Relaxed structures: Mg2AuGa2

In Mg2AuGa2, one Mg atom in 12 (9-fold site) was replaced by Al or Ag. All runs used one cell of 30 atoms, in which the atoms and the lattice relaxed.

Al substituting for Mg (9-fold site) in Mg2AuGa2 (C2/m), 1 in 12, relaxed in r2SCAN:
30
Lattice="-4.8958 -5.4161 -0.0207 -4.8958 5.4161 -0.0207 3.9672 0 -10.4607" pbc="T T T"
Ga 0.257 0 -10.245
Ga 0.381 -3.501 -10.122
Ga 0.381 3.501 -10.122
Au 1.329 -1.634 -8.493
Au -3.727 0 -8.516
Au 1.329 1.634 -8.493
Mg -1.495 -1.789 -8.429
Mg -1.495 1.789 -8.429
Al -6.317 0 -8.253
Mg -4.345 -1.879 -6.492
Mg -4.345 1.879 -6.492
Ga -2.125 -3.642 -6.273
Ga -2.215 0 -6.316
Mg 0.487 0 -6.308
Ga -2.125 3.642 -6.273
Ga -3.644 -3.57 -4.22
Ga -3.683 0 -4.236
Ga -3.644 3.57 -4.22
Mg -1.441 -1.779 -4.107
Mg -1.441 1.779 -4.107
Mg -6.375 0 -4.042
Mg -4.385 -1.786 -2.088
Mg 0.576 0 -2.091
Mg -4.385 1.786 -2.088
Au -7.115 -1.869 -2.016
Au -2.19 0 -2.02
Au -7.115 1.869 -2.016
Ga -6.277 0 -0.352
Ga -6.112 -3.669 -0.337
Ga -6.112 3.669 -0.337

Al substituting for Mg (9-fold site) in Mg2AuGa2 (C2/m), 1 in 12, relaxed in PBEsol:
30
Lattice="-4.9241 -5.3179 -0.0116 -4.9241 5.3179 -0.0116 4.0094 0 -10.4792" pbc="T T T"
Ga 0.264 0 -10.271
Ga 0.418 -3.421 -10.14
Ga 0.418 3.421 -10.14
Au 1.348 -1.581 -8.476
Au -3.679 0 -8.516
Au 1.348 1.581 -8.476
Mg -1.479 -1.791 -8.425
Al -6.283 0 -8.432
Mg -1.479 1.791 -8.425
Mg -4.35 -1.871 -6.493
Mg -4.35 1.871 -6.493
Ga -2.105 -3.718 -6.278
Ga -2.237 0 -6.309
Mg 0.435 0 -6.309
Ga -2.105 3.718 -6.278
Ga -3.659 -3.521 -4.219
Ga -3.702 0 -4.242
Ga -3.659 3.521 -4.219
Mg -1.433 -1.765 -4.137
Mg -1.433 1.765 -4.137
Mg -6.382 0 -3.957
Mg -4.443 -1.762 -2.06
Mg 0.574 0 -2.054
Mg -4.443 1.762 -2.06
Au -7.171 -1.875 -2.002
Au -2.219 0 -2.048
Au -7.171 1.875 -2.002
Ga -6.147 -3.645 -0.295
Ga -6.314 0 -0.348
Ga -6.147 3.645 -0.295

Ag substituting for Mg (9-fold site) in Mg2AuGa2 (C2/m), 1 in 12, relaxed in r2SCAN:
30
Lattice="-4.9956 -5.3045 -0.0361 -4.9956 5.3045 -0.0361 4.0154 0 -10.4384" pbc="T T T"
Ga 0.295 0 -10.166
Ga 0.311 -3.576 -10.131
Ga 0.311 3.576 -10.131
Au 1.264 -1.752 -8.471
Au -3.575 0 -8.522
Au 1.264 1.752 -8.471
Mg -1.486 -1.814 -8.426
Mg -1.486 1.814 -8.426
Ag -6.379 0 -8.291
Mg -4.506 -1.755 -6.46
Mg -4.506 1.755 -6.46
Mg 0.472 0 -6.373
Ga -2.248 -3.561 -6.309
Ga -2.227 0 -6.281
Ga -2.248 3.561 -6.309
Ga -3.747 -3.53 -4.23
Ga -3.755 0 -4.233
Ga -3.747 3.53 -4.23
Mg -1.479 -1.769 -4.116
Mg -6.483 0 -4.105
Mg -1.479 1.769 -4.116
Mg -4.5 -1.773 -2.084
Mg 0.512 0 -2.073
Mg -4.5 1.773 -2.084
Au -7.279 -1.794 -2.047
Au -2.281 0 -2.021
Au -7.279 1.794 -2.047
Ga -6.285 0 -0.398
Ga -6.294 -3.585 -0.324
Ga -6.294 3.585 -0.324

Ag substituting for Mg (9-fold site) in Mg2AuGa2 (C2/m), 1 in 12, relaxed in PBEsol:
30
Lattice="-5.0372 -5.1345 -0.0202 -5.0372 5.1345 -0.0202 4.0828 0 -10.5231" pbc="T T T"
Ga 0.299 0 -10.292
Ga 0.381 -3.423 -10.217
Ga 0.381 3.423 -10.217
Au -3.553 0 -8.56
Mg -1.451 -1.783 -8.491
Au 1.315 -1.63 -8.506
Ag -6.35 0 -8.454
Au 1.315 1.63 -8.506
Mg -1.451 1.783 -8.491
Mg -4.542 -1.709 -6.527
Mg -4.542 1.709 -6.527
Mg 0.433 0 -6.374
Ga -2.232 -3.527 -6.346
Ga -2.246 0 -6.31
Ga -2.232 3.527 -6.346
Ga -3.756 -3.363 -4.252
Ga -3.789 0 -4.25
Ga -3.756 3.363 -4.252
Mg -1.437 -1.706 -4.153
Mg -1.437 1.706 -4.153
Mg -6.512 0 -4.06
Au -2.302 0 -2.055
Mg 0.516 0 -2.085
Au -7.359 -1.782 -2.042
Mg -4.584 -1.711 -2.038
Mg -4.584 1.711 -2.038
Au -7.359 1.782 -2.042
Ga -6.375 0 -0.361
Ga -6.334 -3.518 -0.254
Ga -6.334 3.518 -0.254
